Relaxed structures: HfO2

Films of HfO2 with (100) faces were cut to different thicknesses. Each has the bulk's composition, and bare surfaces. The in-plane lattice was held at the bulk's, and all atoms relaxed.

The (100) surface of HfO2 (P42/nmc), 3.6 Å film, relaxed in PBE (GPAW):
6
Lattice="3.6053 0 0 0 5.2286 0 0 0 14.7944" pbc="T T F"
O 1.803 1.211 6.446
O 1.803 4.017 6.446
Hf 0 0 6.919
Hf 1.803 2.614 7.876
O 0 1.403 8.348
O 0 3.826 8.348

The (100) surface of HfO2 (P42/nmc), 5.4 Å film, relaxed in PBE (GPAW):
9
Lattice="3.6053 0 0 0 5.2286 0 0 0 16.5888" pbc="T T F"
O 1.803 4.174 6.381
O 1.803 1.416 6.549
Hf 0 0.01 6.661
O 0 1.257 8.294
Hf 1.803 2.545 8.294
O 0 3.873 8.294
Hf 0 0.01 9.928
O 1.803 1.416 10.039
O 1.803 4.174 10.207

The (100) surface of HfO2 (P42/nmc), 7.2 Å film, relaxed in PBE (GPAW):
12
Lattice="3.6053 0 0 0 5.2286 0 0 0 18.3832" pbc="T T F"
O 1.803 3.545 6.337
O 1.803 0.744 6.392
Hf 0 4.693 6.758
Hf 1.803 2.128 7.861
O 0 3.236 8.146
O 0 0.738 8.34
O 1.803 1.876 10.043
O 1.803 4.607 10.237
Hf 0 0.486 10.522
Hf 1.803 3.15 11.626
O 0 1.87 11.991
O 0 4.298 12.046

The (100) surface of HfO2 (P42/nmc), 9.0 Å film, relaxed in PBE (GPAW):
15
Lattice="3.6053 0 0 0 5.2286 0 0 0 20.1776" pbc="T T F"
O 1.803 3.992 6.405
O 1.803 1.233 6.467
Hf 0 5.139 6.71
Hf 1.803 2.574 8.056
O 0 1.205 8.273
O 0 3.774 8.254
Hf 0 0.188 10.089
O 1.803 1.875 10.089
O 1.803 4.507 10.089
O 0 1.205 11.904
O 0 3.774 11.923
Hf 1.803 2.574 12.122
Hf 0 5.139 13.468
O 1.803 1.233 13.711
O 1.803 3.992 13.772
